Tetragonal Ca4SrO5 from first principles

Ca4SrO5 was modelled from Ba4SrO5 (I4/m) by replacing Ba by Ca.

The geometry is from r2SCAN (our DFT code, 540 eV cutoff) under symmetry constraints. Single-point runs followed with G0W0@r2SCAN (VASP). Values from PBEsol (our DFT code) and the machine-learned potential PET-MAD-S 1.6 follow a separate relaxation.

Computing times, on virtual CPUs of a shared AMD EPYC server
Method | k-points | One run
r2SCAN (our DFT code) | 5×5×5 | 27 s on 1 CPU
PBEsol (our DFT code) | 5×5×5 | 17 s on 1 CPU
TPSS (VASP) | 5×5×5 | not given
DD-r2SCANH (VASP) | 3×3×3 | not given
HSE06 (our DFT code) | 3×3×3 | 46 s on 1 CPU
G0W0@r2SCAN (VASP) | 4×4×4 | not given
evGW0@r2SCAN (VASP) | 2×2×2 | not given
PET-MAD-S 1.6 | n/a | under 1 s on 1 CPU
One run is the wall time to compute the 10-atom cell from scratch, at fixed geometry with those k-points, plus any analysis of its bands, orbitals and charges, which differs between methods. One run of DD-r2SCANH (VASP) leaves out the run for its permittivity. Semilocal runs correct the energies, forces and stresses of HSE06 (our DFT code) for a coarse k-mesh, and a single run's time leaves them out.

The G0W0@r2SCAN gap is rough, as its basis and k-mesh aren't fully converged.

{"space_group": "I4/m (No. 87)", "abc_angstrom": [7.699, 7.699, 4.886], "angles": [90, 90, 90], "sites": [["O", "2b", 0, 0, 0.5], ["O", "8h", 0.3095, 0.1053, 0], ["Sr", "2a", 0, 0, 0], ["Ca", "8h", 0.1978, 0.4, 0]]}

Sr has 6 O at 2.44 to 2.52 Å; Ca has 6 O at 2.35 to 2.45 Å.

Band gap (eV): r2SCAN gives 4.08, G0W0@r2SCAN gives 5.85, PBEsol gives 3.43
Formation energy (eV/atom): r2SCAN gives −3.148, PBEsol gives −2.975
Volume per atom (Å³): r2SCAN gives 14.48, PBEsol gives 14.21, PET-MAD-S 1.6 gives 14.53
Mean static permittivity: r2SCAN gives 16.2, PBEsol gives 18.3
Bulk modulus (GPa): PBEsol gives 110, PET-MAD-S 1.6 gives 99
Long-wavelength refractive index: r2SCAN gives 1.88, PBEsol gives 1.97

In r2SCAN the gap is nearly direct; the valence edge is mainly O p; the conduction edge is mainly Ca d and Sr d. The self-consistent evGW0@r2SCAN in the program VASP gives a band gap of 6.05 eV.

At 0 K, r2SCAN finds no imaginary vibration at the zone centre.